Computed properties of MgCeNi2P2 (P-3m1)

This crystal was modelled from MgLaNi2P2 (P-3m1) by replacing La by Ce.

PBEsol: plane-wave DFT (our DFT code), gave the structure
HSE06: hybrid DFT (our DFT code), relaxed for itself

Computing times, on virtual CPUs of a shared AMD EPYC server
Method | k-points | One run
PBEsol (our DFT code) | 10×10×5 | 26 s on 1 CPU
r2SCAN (our DFT code) | 10×10×5 | 30 s on 1 CPU
OFR2 (VASP) | 10×10×5 | not given
HSE06 (our DFT code) | 8×8×4 | 3 min on 2 CPUs
HSE12s (our DFT code) | 8×8×4 | 2.6 min on 6 CPUs
One run is the wall time to compute the 6-atom cell from scratch, at fixed geometry with those k-points, plus any analysis of its bands, orbitals and charges, which differs between methods.

The properties listed below are for a state with no moment on Ni. The formation energy's elemental references include orthorhombic P. PBEsol: Without U the 4f levels lie too near the Fermi level. HSE06: An open 4f shell can settle in one of several states, which need not be the lowest. HSE06 tends to make a metal's bands too wide and its moments too large, so a GGA is often nearer to measurement. The density of states is a broadened average over interpolated bands, and can be 20% or more from the value at the Fermi level itself.

Property | PBEsol | HSE06
Formation energy (eV/atom) | −0.944 | −1.048
Volume per atom (Å³) | 15.12 | 15.15
Bulk modulus (GPa) | 105 | n/a
Density of states at E_F (states/eV per atom) | 0.60 | 0.11

It has no band gap in PBEsol, and the states at the Fermi level are mainly Ce f. It has none in HSE06 or HSE12s either. PBEsol+SOC in the program VASP disagrees on the density of states at E_F, giving 0.81 states/eV per atom. The machine-learned potential SevenNet-l3i5 disagrees on the bulk modulus, giving 132 GPa.

At 0 K, PBEsol finds no imaginary vibration at the zone centre, though the machine-learned potential SevenNet-l3i5 finds it unstable, with imaginary vibration in a supercell of 48 atoms (down to 63i cm⁻¹).

The crystal is trigonal (P-3m1). Its primitive cell in extended XYZ format, in Å:
6
Lattice="3.9 0 0 -1.95 3.3775 0 0 0 6.8867" pbc="T T T"
Mg 0 0 3.443
P 0 2.252 5.067
P 1.95 1.126 1.82
Ni 0 2.252 2.036
Ni 1.95 1.126 4.851
Ce 0 0 0